Relaxed structures: MgZnS2

In MgZnS2, every Mg atom was replaced by Be or Cd. Each began in the structure of MgZnS2, and the atoms and the lattice relaxed within its symmetry.

MgZnS2 (I-42d), relaxed in r2SCAN (our DFT code):
{"group": "I-42d", "cell": {"a": 5.538, "c": 11.008}, "sites": [["Mg", "4a", 0, 0, 0], ["S", "8d", 0.2346, 0.75, 0.625], ["Zn", "4b", 0, 0, 0.5]]}

MgZnS2 (I-42d), relaxed in PBEsol (our DFT code):
{"group": "I-42d", "cell": {"a": 5.52, "c": 10.946}, "sites": [["Mg", "4a", 0, 0, 0], ["S", "8d", 0.2325, 0.75, 0.625], ["Zn", "4b", 0, 0, 0.5]]}

MgZnS2 (I-42d), relaxed in mBEEF (VASP):
{"group": "I-42d", "cell": {"a": 5.573, "c": 11.014}, "sites": [["Mg", "4a", 0, 0, 0], ["S", "8d", 0.2381, 0.75, 0.625], ["Zn", "4b", 0, 0, 0.5]]}

MgZnS2 (I-42d), relaxed in BLYP (SIESTA):
{"group": "I-42d", "cell": {"a": 5.7, "c": 11.362}, "sites": [["Mg", "4a", 0, 0, 0], ["S", "8d", 0.2396, 0.75, 0.625], ["Zn", "4b", 0, 0, 0.5]]}

BeZnS2 (I-42d), relaxed in r2SCAN (our DFT code):
{"group": "I-42d", "cell": {"a": 5.152, "c": 10.126}, "sites": [["Be", "4a", 0, 0, 0], ["S", "8d", 0.216, 0.75, 0.125], ["Zn", "4b", 0, 0, 0.5]]}

BeZnS2 (I-42d), relaxed in PBEsol (our DFT code):
{"group": "I-42d", "cell": {"a": 5.117, "c": 10.068}, "sites": [["Be", "4a", 0, 0, 0], ["S", "8d", 0.2155, 0.75, 0.125], ["Zn", "4b", 0, 0, 0.5]]}

BeZnS2 (I-42d), relaxed in mBEEF (VASP):
{"group": "I-42d", "cell": {"a": 5.178, "c": 10.124}, "sites": [["Be", "4a", 0, 0, 0], ["S", "8d", 0.2138, 0.75, 0.125], ["Zn", "4b", 0, 0, 0.5]]}

CdZnS2 (I-42d), relaxed in r2SCAN (our DFT code):
{"group": "I-42d", "cell": {"a": 5.661, "c": 11.116}, "sites": [["Cd", "4a", 0, 0, 0], ["S", "8d", 0.2196, 0.75, 0.625], ["Zn", "4b", 0, 0, 0.5]]}

CdZnS2 (I-42d), relaxed in mBEEF (VASP):
{"group": "I-42d", "cell": {"a": 5.671, "c": 11.246}, "sites": [["Cd", "4a", 0, 0, 0], ["S", "8d", 0.2213, 0.75, 0.625], ["Zn", "4b", 0, 0, 0.5]]}

CdZnS2 (I-42d), relaxed in BLYP (SIESTA):
{"group": "I-42d", "cell": {"a": 5.846, "c": 11.535}, "sites": [["Cd", "4a", 0, 0, 0], ["S", "8d", 0.2228, 0.75, 0.625], ["Zn", "4b", 0, 0, 0.5]]}

CdZnS2 (I-42d), held on the lattice of MgZnS2, relaxed in r2SCAN (our DFT code):
{"group": "I-42d", "cell": {"a": 5.538, "c": 11.008}, "sites": [["Cd", "4a", 0, 0, 0], ["S", "8d", 0.2191, 0.75, 0.625], ["Zn", "4b", 0, 0, 0.5]]}

CdZnS2 (I-42d), held on the lattice of MgZnS2, relaxed in PBEsol (our DFT code):
{"group": "I-42d", "cell": {"a": 5.52, "c": 10.946}, "sites": [["Cd", "4a", 0, 0, 0], ["S", "8d", 0.2201, 0.75, 0.625], ["Zn", "4b", 0, 0, 0.5]]}

CdZnS2 (I-42d), held on the lattice of MgZnS2, relaxed in mBEEF (VASP):
{"group": "I-42d", "cell": {"a": 5.573, "c": 11.018}, "sites": [["Cd", "4a", 0, 0, 0], ["S", "8d", 0.2203, 0.75, 0.625], ["Zn", "4b", 0, 0, 0.5]]}
